Gd3Fe2AlGe2 (Cmcm)

The starting structure is that of Tm3Fe2Ge3 (Cmcm), with Tm replaced by Gd, and the Ge on one of its sites replaced by Al.

VASP relaxed the atoms and the lattice in PBE+U, with PBE PAW potentials (Al, Fe_pv, Ge_d, Gd), a 520 eV cutoff, Gaussian smearing of 0.1 eV, U = 6 eV on Gd f and 7×7×2 k-points along the computed cell's own vectors. The spins are collinear and spin–orbit coupling is left out, so no moment has an orbital part. An atom's moment is the part within a sphere round it, so the atoms' moments needn't add up to the cell's. In a test, such moments on V to Ni lay typically 0.2 to 0.4 μB from measured ordered moments. In a test, a search of spin orders like the one below ended with antiparallel spins for three in four known antiferromagnets, and with parallel ones for seven in eight ferromagnets.

Computing times, on virtual CPUs of a shared Intel Xeon server
Method | k-points | Work | Runs | Total CPU time
PBE+U (VASP) | 7×7×2 | 1 cell of 16 atoms, relaxed | 7 | 76 h
A total includes any relaxation, mostly from another method's geometry, and further runs for band edges, spin states, other properties or references, whose cells and meshes can differ.

The PBE+U formation energy is against the pure elements, each relaxed by the same method, and has no fitted corrections. In a test on known compounds, such values lay typically 0.05 eV per atom from measured enthalpies, and over 0.18 in one case of ten. It doesn't show whether the crystal is stable against other compounds.

The crystal is orthorhombic (Cmcm). Its 16-atom cell in fractional coordinates:
a, b, c = 5.801, 5.801, 14.367 Å; α, β, γ = 90°, 90°, 136.96°
Al 0.3225 0.6775 0.75
Al 0.6775 0.3225 0.25
Fe 0.7826 0.2174 0.0877
Fe 0.2174 0.7826 0.9123
Fe 0.2174 0.7826 0.5877
Fe 0.7826 0.2174 0.4123
Ge 0.625 0.375 0.5419
Ge 0.375 0.625 0.4581
Ge 0.375 0.625 0.0419
Ge 0.625 0.375 0.9581
Gd 0.6278 0.3722 0.75
Gd 0.3722 0.6278 0.25
Gd 0.9162 0.0838 0.6077
Gd 0.0838 0.9162 0.3923
Gd 0.0838 0.9162 0.1077
Gd 0.9162 0.0838 0.8923

Spin moments in μB, in the same order of atoms:
PBE+U: 0.03 0.03 −1.95 −1.95 −1.95 −1.95 0.02 0.02 0.02 0.02 7.05 7.05 7.00 7.00 7.00 7.00

Net spin moment of the 16-atom cell: PBE+U gives 37.65 μB
Formation energy: PBE+U gives −0.407 eV/atom
Volume: PBE+U gives 20.63 Å³ per atom

In PBE+U the state given has antiparallel spins that don't cancel, and no gap or one of under 0.1 eV. Its spins started with sizes of 3 μB on Fe and 7 μB on Gd. The crystal was first relaxed from a start with the spin of Gd opposed to those of the 3d metals, and two other patterns of signs were then tried at that geometry. The first state is the one given. The nearest other had parallel spins, with a net moment of 50.72 μB for this cell, and lay 47 meV per atom of Fe or Gd above it. An order that wasn't tried may lie lower. The relaxation kept the symmetry of the atoms and their starting spins. Any distortions of under 0.02 Å were then averaged out.